Triclinic FeVSb2O8F2 from first principles

This crystal was built from FeVP2O8F2 (P-1) by replacing P by Sb.

PBEsol: plane-wave DFT (Quantum ESPRESSO), gave the structure
PET-OMat-S: machine-learned potential, relaxed for itself

Computing times, on virtual CPUs of a shared Intel Xeon server
Method | k-points | One run
PBEsol (Quantum ESPRESSO) | 6×6×4 | 6.4 min on 16 CPUs
HSE06 (VASP) | 3×3×3 | not given
PET-OMat-S | n/a | under 1 s on 1 CPU
One run is the wall time to compute the 14-atom cell from scratch, at fixed geometry with those k-points, plus any analysis of its bands, orbitals and charges, which differs between methods.

An atom moved by 1.1 Å as the cell relaxed, so its bonds may not be those that it was built with. The cell's proportions changed by 38% as it relaxed. PBEsol often misses the gap of magnetic compounds like this one. The spins were started parallel, and another order may lie lower.

Property | PBEsol | PET-OMat-S
Formation energy (eV/atom) | −1.611 | n/a
Spin moment per atom (μB) | 0.21 | n/a
Volume per atom (Å³) | 12.79 | 13.50
Bulk modulus (GPa) | n/a | 67

It has no band gap in PBEsol. PBEsol+DMFT in the program w2dynamics has no result, as its moments came out too far above those with which the cell was relaxed.

At 0 K, PET-OMat-S finds no imaginary vibration in a supercell of 28 atoms.

data_FeVSb2O8F2
_symmetry_space_group_name_H-M 'P-1'
_symmetry_Int_Tables_number 2
_cell_length_a 5.276
_cell_length_b 5.967
_cell_length_c 6.513
_cell_angle_alpha 104.84
_cell_angle_beta 113.4
_cell_angle_gamma 93.16
loop_
_atom_site_label
_atom_site_fract_x
_atom_site_fract_y
_atom_site_fract_z
O1 0.2058 0.0675 0.8492
O2 0.1738 0.606 0.4243
O3 0.0996 0.7087 0.0074
O4 0.5136 0.5026 0.2057
F1 0.3135 0.1924 0.3525
Sb1 0.1641 0.3914 0.852
V1 0.5 0.5 0.5
Fe1 0 0 0

V has 2 F at 1.85 and 4 O at 1.79 to 1.95 Å; Fe has 4 O at 1.82 to 1.85 Å; Sb has 6 O at 1.95 to 2.20 Å.